Crystal record: AgInSe2 (P-4m2)

The starting structure is that of AgGaTe2 (P-4m2), with Te replaced by Se and Ga replaced by In.

PBEsol: plane-wave DFT (GPAW), gave the structure
HSE06: hybrid DFT (VASP), at the PBEsol geometry
MACE-MPA-0+D3(BJ): machine-learned potential, relaxed for itself
r2SCAN+rVV10: meta-GGA DFT (VASP), relaxed for itself

Computing times, on virtual CPUs of a shared server
Method | k-points | One run
PBEsol (GPAW) | 6×6×4 | 30 s on 2 CPUs
r2SCAN+rVV10 (VASP) | 6×6×4 | not given
HSE06 (VASP) | 4×4×3 | not given
MACE-MPA-0+D3(BJ) | n/a | under 1 s on 1 CPU
One run is the wall time to compute the 4-atom cell from scratch, at fixed geometry with those k-points, plus any analysis of its bands, orbitals and charges, which differs between methods.

The crystal is tetragonal (P-4m2). Its primitive cell in JSON:
{"lattice_angstrom": [[0.0, -2.9749, 2.9749], [0.0, 2.9749, 2.9749], [-6.1504, 0.0, 0.0]], "species": ["Se", "Se", "Ag", "In"], "fractional": [[0.0, 0.5, 0.2476], [0.5, 0.0, 0.7524], [0.0, 0.0, 0.0], [0.5, 0.5, 0.5]]}

In has 4 Se at 2.61 Å; Ag has 4 Se at 2.60 Å.

Property | PBEsol | HSE06 | MACE-MPA-0+D3(BJ) | r2SCAN+rVV10
Band gap (eV) | 0.00 | 0.71 | n/a | 0.14
Formation energy (eV/atom) | −0.360 | n/a | −0.375 | −0.486
Volume per atom (Å³) | 27.22 | n/a | 27.83 | 27.61
Bulk modulus (GPa) | 55 | n/a | 47 | n/a
Highest TO phonon at Γ (cm⁻¹) | 203 | n/a | 198 | 211

It has no band gap in PBEsol.

A sample of this composition has been made, with a cell that fits I-42d (quoted by Ozaki and Adachi, 2006).

At 0 K, PBEsol finds no imaginary vibration at the zone centre, though MACE-MPA-0+D3(BJ) finds a vibration that is very soft or unstable.